Relaxed structures: TiMoB4

In TiMoB4, one B atom in 16 was replaced by C or O. All runs used one cell of 24 atoms, in which the atoms and the lattice relaxed.

TiMoB4 (P6/mmm), relaxed in r2SCAN+rVV10:
{"group": "P6/mmm", "cell": {"a": 3.04, "c": 6.41}, "sites": [["B", "4h", "1/3", "2/3", 0.2444], ["Mo", "1b", 0, 0, 0.5], ["Ti", "1a", 0, 0, 0]]}

TiMoB4 (P6/mmm), relaxed in HSE06:
{"group": "P6/mmm", "cell": {"a": 3.033, "c": 6.37}, "sites": [["B", "4h", "1/3", "2/3", 0.2443], ["Mo", "1b", 0, 0, 0.5], ["Ti", "1a", 0, 0, 0]]}

TiMoB4 (P6/mmm), relaxed in HSEsol:
{"group": "P6/mmm", "cell": {"a": 3.023, "c": 6.323}, "sites": [["B", "4h", "1/3", "2/3", 0.2441], ["Mo", "1b", 0, 0, 0.5], ["Ti", "1a", 0, 0, 0]]}

C substituting for B in TiMoB4 (P6/mmm), 1 in 16, relaxed in r2SCAN:
{"group": "P3m1", "cell": {"a": 6.043, "c": 6.483}, "sites": [["B", "1a", 0, 0, 0.7533], ["B", "1c", "2/3", "1/3", 0.2431], ["B", "1c", "2/3", "1/3", 0.7523], ["B", "3d", 0.0011, 0.5005, 0.7564], ["B", "3d", 0.1618, 0.3236, 0.2457], ["B", "3d", 0.167, 0.3339, 0.7565], ["B", "3d", 0.5006, 0.0013, 0.2449], ["C", "1a", 0, 0, 0.231], ["Mo", "1b", "1/3", "2/3", 0.5016], ["Mo", "3d", 0.3363, 0.1681, 0.5053], ["Ti", "1b", "1/3", "2/3", 0.0035], ["Ti", "3d", 0.3348, 0.1674, 0.9963]]}

C substituting for B in TiMoB4 (P6/mmm), 1 in 16, relaxed in PBEsol:
{"group": "P3m1", "cell": {"a": 6.033, "c": 6.404}, "sites": [["B", "1a", 0, 0, 0.7549], ["B", "1c", "2/3", "1/3", 0.2436], ["B", "1c", "2/3", "1/3", 0.752], ["B", "3d", 0.0008, 0.5004, 0.7565], ["B", "3d", 0.162, 0.3239, 0.2451], ["B", "3d", 0.1669, 0.3338, 0.757], ["B", "3d", 0.5004, 0.0008, 0.2448], ["C", "1a", 0, 0, 0.2311], ["Mo", "1b", "1/3", "2/3", 0.5014], ["Mo", "3d", 0.3333, 0.1667, 0.5035], ["Ti", "1b", "1/3", "2/3", 0.0029], ["Ti", "3d", 0.334, 0.167, 0.9978]]}

C substituting for B in TiMoB4 (P6/mmm), 1 in 16, relaxed in r2SCAN+rVV10:
{"group": "P3m1", "cell": {"a": 6.038, "c": 6.469}, "sites": [["B", "1a", 0, 0, 0.7537], ["B", "1c", "2/3", "1/3", 0.2432], ["B", "1c", "2/3", "1/3", 0.7521], ["B", "3d", 0.001, 0.5005, 0.7564], ["B", "3d", 0.1619, 0.3237, 0.2455], ["B", "3d", 0.167, 0.3339, 0.7567], ["B", "3d", 0.5006, 0.0012, 0.2448], ["C", "1a", 0, 0, 0.2309], ["Mo", "1b", "1/3", "2/3", 0.5015], ["Mo", "3d", 0.3356, 0.1678, 0.5051], ["Ti", "1b", "1/3", "2/3", 0.0035], ["Ti", "3d", 0.3347, 0.1674, 0.9965]]}

C substituting for B in TiMoB4 (P6/mmm), 1 in 16, relaxed in HSE06:
{"group": "P3m1", "cell": {"a": 6.027, "c": 6.418}, "sites": [["B", "1a", 0, 0, 0.7547], ["B", "1c", "2/3", "1/3", 0.2433], ["B", "1c", "2/3", "1/3", 0.7515], ["B", "3d", 0.0007, 0.5004, 0.7564], ["B", "3d", 0.162, 0.324, 0.2453], ["B", "3d", 0.1669, 0.3338, 0.7571], ["B", "3d", 0.5005, 0.001, 0.2449], ["C", "1a", 0, 0, 0.231], ["Mo", "1b", "1/3", "2/3", 0.502], ["Mo", "3d", 0.3337, 0.1668, 0.504], ["Ti", "1b", "1/3", "2/3", 0.0029], ["Ti", "3d", 0.3343, 0.1672, 0.9972]]}

C substituting for B in TiMoB4 (P6/mmm), 1 in 16, relaxed in HSEsol:
{"group": "P3m1", "cell": {"a": 6.008, "c": 6.366}, "sites": [["B", "1a", 0, 0, 0.7553], ["B", "1c", "2/3", "1/3", 0.2433], ["B", "1c", "2/3", "1/3", 0.7515], ["B", "3d", 0.0006, 0.5003, 0.7565], ["B", "3d", 0.1621, 0.3241, 0.245], ["B", "3d", 0.1669, 0.3337, 0.7574], ["B", "3d", 0.5004, 0.0009, 0.2447], ["C", "1a", 0, 0, 0.2307], ["Mo", "1b", "1/3", "2/3", 0.5017], ["Mo", "3d", 0.333, 0.1665, 0.5035], ["Ti", "1b", "1/3", "2/3", 0.0028], ["Ti", "3d", 0.334, 0.167, 0.9978]]}

O substituting for B in TiMoB4 (P6/mmm), 1 in 16, relaxed in r2SCAN:
{"group": "P3m1", "cell": {"a": 6.106, "c": 6.543}, "sites": [["B", "1a", 0, 0, 0.7335], ["B", "1c", "2/3", "1/3", 0.2462], ["B", "1c", "2/3", "1/3", 0.7442], ["B", "3d", 0.1665, 0.3331, 0.7571], ["B", "3d", 0.1755, 0.3509, 0.2763], ["B", "3d", 0.5003, 0.0006, 0.7626], ["B", "3d", 0.5003, 0.0006, 0.2533], ["Mo", "1b", "1/3", "2/3", 0.5121], ["Mo", "3d", 0.3317, 0.1658, 0.5001], ["O", "1a", 0, 0, 0.1059], ["Ti", "1b", "1/3", "2/3", 0.0096], ["Ti", "3d", 0.3375, 0.1688, 0]]}

O substituting for B in TiMoB4 (P6/mmm), 1 in 16, relaxed in PBEsol:
{"group": "P3m1", "cell": {"a": 6.086, "c": 6.462}, "sites": [["B", "1a", 0, 0, 0.7371], ["B", "1c", "2/3", "1/3", 0.2467], ["B", "1c", "2/3", "1/3", 0.7453], ["B", "3d", 0.1666, 0.3331, 0.7573], ["B", "3d", 0.1732, 0.3464, 0.272], ["B", "3d", 0.5001, 0.0001, 0.7623], ["B", "3d", 0.5003, 0.0006, 0.2525], ["Mo", "1b", "1/3", "2/3", 0.5093], ["Mo", "3d", 0.3335, 0.1667, 0.5023], ["O", "1a", 0, 0, 0.1149], ["Ti", "1b", "1/3", "2/3", 0.0093], ["Ti", "3d", 0.3379, 0.169, 0.9994]]}

O substituting for B in TiMoB4 (P6/mmm), 1 in 16, relaxed in r2SCAN+rVV10:
{"group": "P3m1", "cell": {"a": 6.1, "c": 6.526}, "sites": [["B", "1a", 0, 0, 0.7341], ["B", "1c", "2/3", "1/3", 0.2462], ["B", "1c", "2/3", "1/3", 0.7443], ["B", "3d", 0.1665, 0.3331, 0.7573], ["B", "3d", 0.1751, 0.3501, 0.2756], ["B", "3d", 0.5003, 0.0005, 0.7626], ["B", "3d", 0.5003, 0.0006, 0.2531], ["Mo", "1b", "1/3", "2/3", 0.5116], ["Mo", "3d", 0.3318, 0.1659, 0.5003], ["O", "1a", 0, 0, 0.1073], ["Ti", "1b", "1/3", "2/3", 0.0097], ["Ti", "3d", 0.3377, 0.1688, 0.0001]]}

O substituting for B in TiMoB4 (P6/mmm), 1 in 16, relaxed in HSE06:
{"group": "P3m1", "cell": {"a": 6.085, "c": 6.484}, "sites": [["B", "1a", 0, 0, 0.7345], ["B", "1c", "2/3", "1/3", 0.2463], ["B", "1c", "2/3", "1/3", 0.7443], ["B", "3d", 0.1666, 0.3333, 0.7571], ["B", "3d", 0.1741, 0.3481, 0.2753], ["B", "3d", 0.5003, 0.0005, 0.7633], ["B", "3d", 0.5004, 0.0008, 0.2533], ["Mo", "1b", "1/3", "2/3", 0.5077], ["Mo", "3d", 0.3314, 0.1657, 0.5005], ["O", "1a", 0, 0, 0.1072], ["Ti", "1b", "1/3", "2/3", 0.011], ["Ti", "3d", 0.3371, 0.1686, 0.0003]]}

O substituting for B in TiMoB4 (P6/mmm), 1 in 16, relaxed in HSEsol:
{"group": "P3m1", "cell": {"a": 6.061, "c": 6.432}, "sites": [["B", "1a", 0, 0, 0.7351], ["B", "1c", "2/3", "1/3", 0.2462], ["B", "1c", "2/3", "1/3", 0.7448], ["B", "3d", 0.1666, 0.3332, 0.7572], ["B", "3d", 0.1732, 0.3463, 0.2738], ["B", "3d", 0.5002, 0.0004, 0.7635], ["B", "3d", 0.5003, 0.0006, 0.2529], ["Mo", "1b", "1/3", "2/3", 0.5066], ["Mo", "3d", 0.3326, 0.1663, 0.5011], ["O", "1a", 0, 0, 0.1095], ["Ti", "1b", "1/3", "2/3", 0.011], ["Ti", "3d", 0.337, 0.1685, 0.0004]]}
